Relaxed structures: In2Si2O7

A uniaxial stress strained In2Si2O7 along [100]. Positive strain is tensile. The atoms and the rest of the lattice relaxed, so that the only stress is the imposed one.

In2Si2O7 (P21/m), -0.75% uniaxial strain along [100], relaxed in r2SCAN (VASP):
{"group": "P2_1/m", "cell": {"a": 4.911, "b": 7.729, "c": 7.245, "beta": 109.66}, "sites": [["In", "4f", 0.2305, 0.5028, 0.2439], ["O", "2e", 0.0243, 0.25, 0.6536], ["O", "2e", 0.059, 0.25, 0.2938], ["O", "2e", 0.4012, 0.75, 0.1799], ["O", "4f", 0.2162, 0.0761, 0.9575], ["O", "4f", 0.3387, 0.572, 0.5964], ["Si", "2e", 0.1601, 0.75, 0.5807], ["Si", "2e", 0.2947, 0.25, 0.8614]]}

In2Si2O7 (P21/m), -0.75% uniaxial strain along [100], relaxed in PBEsol (VASP):
{"group": "P2_1/m", "cell": {"a": 4.919, "b": 7.716, "c": 7.26, "beta": 109.7}, "sites": [["In", "4f", 0.2298, 0.503, 0.2438], ["O", "2e", 0.0221, 0.25, 0.6538], ["O", "2e", 0.0589, 0.25, 0.2926], ["O", "2e", 0.3991, 0.75, 0.1793], ["O", "4f", 0.2161, 0.0742, 0.9572], ["O", "4f", 0.3391, 0.5699, 0.5967], ["Si", "2e", 0.1617, 0.75, 0.5818], ["Si", "2e", 0.2953, 0.25, 0.8617]]}

In2Si2O7 (P21/m), +0.75% uniaxial strain along [100], relaxed in r2SCAN (VASP):
{"group": "P2_1/m", "cell": {"a": 4.986, "b": 7.682, "c": 7.217, "beta": 109.8}, "sites": [["In", "4f", 0.2322, 0.5034, 0.245], ["O", "2e", 0.0205, 0.25, 0.654], ["O", "2e", 0.0576, 0.25, 0.2946], ["O", "2e", 0.4082, 0.75, 0.1822], ["O", "4f", 0.2151, 0.0753, 0.9577], ["O", "4f", 0.3398, 0.5718, 0.5966], ["Si", "2e", 0.1615, 0.75, 0.5819], ["Si", "2e", 0.2928, 0.25, 0.8607]]}

In2Si2O7 (P21/m), +0.75% uniaxial strain along [100], relaxed in PBEsol (VASP):
{"group": "P2_1/m", "cell": {"a": 4.993, "b": 7.668, "c": 7.232, "beta": 109.82}, "sites": [["In", "4f", 0.2314, 0.5036, 0.2448], ["O", "2e", 0.0182, 0.25, 0.654], ["O", "2e", 0.0575, 0.25, 0.2934], ["O", "2e", 0.4063, 0.75, 0.1817], ["O", "4f", 0.2148, 0.0734, 0.9572], ["O", "4f", 0.3404, 0.5697, 0.5972], ["Si", "2e", 0.1632, 0.75, 0.5831], ["Si", "2e", 0.2932, 0.25, 0.8607]]}

In2Si2O7 (P21/m), +1.5% uniaxial strain along [100], relaxed in r2SCAN (VASP):
{"group": "P2_1/m", "cell": {"a": 5.023, "b": 7.66, "c": 7.202, "beta": 109.84}, "sites": [["In", "4f", 0.2331, 0.5037, 0.2456], ["O", "2e", 0.0189, 0.25, 0.6542], ["O", "2e", 0.0568, 0.25, 0.2949], ["O", "2e", 0.4117, 0.75, 0.1833], ["O", "4f", 0.2147, 0.0749, 0.9578], ["O", "4f", 0.3402, 0.5717, 0.5966], ["Si", "2e", 0.1621, 0.75, 0.5825], ["Si", "2e", 0.2918, 0.25, 0.8603]]}

In2Si2O7 (P21/m), +1.5% uniaxial strain along [100], relaxed in PBEsol (VASP):
{"group": "P2_1/m", "cell": {"a": 5.03, "b": 7.646, "c": 7.213, "beta": 109.86}, "sites": [["In", "4f", 0.2323, 0.5039, 0.2455], ["O", "2e", 0.0167, 0.25, 0.6543], ["O", "2e", 0.0567, 0.25, 0.2936], ["O", "2e", 0.4097, 0.75, 0.1829], ["O", "4f", 0.2144, 0.073, 0.9573], ["O", "4f", 0.3408, 0.5696, 0.5971], ["Si", "2e", 0.1638, 0.75, 0.5837], ["Si", "2e", 0.2923, 0.25, 0.8605]]}

In2Si2O7 (P21/m), +1.5% uniaxial strain along [100], other dimensions held, relaxed in r2SCAN (VASP):
{"group": "P2_1/m", "cell": {"a": 5.023, "b": 7.705, "c": 7.244, "beta": 110.01}, "sites": [["In", "4f", 0.2333, 0.5033, 0.2446], ["O", "2e", 0.0179, 0.25, 0.6539], ["O", "2e", 0.0566, 0.25, 0.2959], ["O", "2e", 0.4121, 0.75, 0.1826], ["O", "4f", 0.2132, 0.0759, 0.9573], ["O", "4f", 0.3412, 0.5725, 0.5971], ["Si", "2e", 0.1624, 0.75, 0.5821], ["Si", "2e", 0.2906, 0.25, 0.8599]]}

In2Si2O7 (P21/m), +1.5% uniaxial strain along [100], other dimensions held, relaxed in PBEsol (VASP):
{"group": "P2_1/m", "cell": {"a": 5.03, "b": 7.692, "c": 7.258, "beta": 110.05}, "sites": [["In", "4f", 0.2325, 0.5035, 0.2444], ["O", "2e", 0.0152, 0.25, 0.6541], ["O", "2e", 0.0566, 0.25, 0.2948], ["O", "2e", 0.4103, 0.75, 0.1823], ["O", "4f", 0.2128, 0.074, 0.9568], ["O", "4f", 0.3418, 0.5705, 0.5976], ["Si", "2e", 0.1642, 0.75, 0.5833], ["Si", "2e", 0.291, 0.25, 0.86]]}
